Na2ZnSnS4 (I-42m)

This crystal was built from Ag2ZnSnS4 (I-42m) by replacing Ag by Na.

How was it computed?
Structure relaxed by r2SCAN in our DFT code. Relaxed separately: the hybrid HSE06 (our DFT code) and PBEsol (our DFT code).

Computing times, on virtual CPUs of a shared AMD EPYC server
Method | k-points | One run
r2SCAN (our DFT code) | 5×5×5 | 54 s on 1 CPU
PBEsol (our DFT code) | 5×5×5 | 35 s on 1 CPU
r2SCAN (GPAW) | 5×5×5 | not given
HSE06 (our DFT code) | 3×3×3 | 77 s on 1 CPU
N12-SX (VASP) | 3×3×3 | not given
One run is the wall time to compute the 8-atom cell from scratch, at fixed geometry with those k-points, plus any analysis of its bands, orbitals and charges, which differs between methods. Semilocal runs correct the energies, forces and stresses of HSE06 (our DFT code) and N12-SX (VASP) for a coarse k-mesh, and a single run's time leaves them out.

The formation energy's elemental references include the S8 molecule. The HSE06 k-mesh is coarse, which can put its gap about 0.1 eV off.

Where are the atoms?
The crystal is tetragonal (I-42m). Its primitive cell in JSON:
{"lattice_angstrom": [[-5.4765, 0.0, 0.0], [0.0, 5.4765, 0.0], [2.7383, -2.7383, -6.6102]], "species": ["S", "S", "S", "S", "Zn", "Na", "Na", "Sn"], "fractional": [[0.6483, 0.6483, 0.7885], [0.3517, 0.8598, 0.2115], [0.1402, 0.1402, 0.7885], [0.8598, 0.3517, 0.2115], [0.0, 0.0, 0.0], [0.25, 0.75, 0.5], [0.75, 0.25, 0.5], [0.5, 0.5, 0.0]]}

Na has 4 S at 2.72 Å; Zn has 4 S at 2.36 Å; Sn has 4 S at 2.41 Å.

What does the calculation predict?
Property | r2SCAN | HSE06 | PBEsol
Band gap (eV) | 1.84 | 2.56 | 1.32
Formation energy (eV/atom) | −0.966 | −0.906 | −0.797
Volume per atom (Å³) | 24.78 | 25.02 | 24.50
Mean static permittivity | n/a | n/a | 7.5
Bulk modulus (GPa) | n/a | n/a | 40
Harmonic-mean electron mass (m_e) | 0.281 | 0.277 | 0.245

In r2SCAN the gap is indirect; the valence edge is mainly S p; the conduction edge is mainly S p, S s and Sn s.

What is known of its stability?
At 0 K, r2SCAN finds no imaginary vibration at the zone centre, though local-orbital PBEsol+D3(BJ) in the program SIESTA finds it unstable against strain.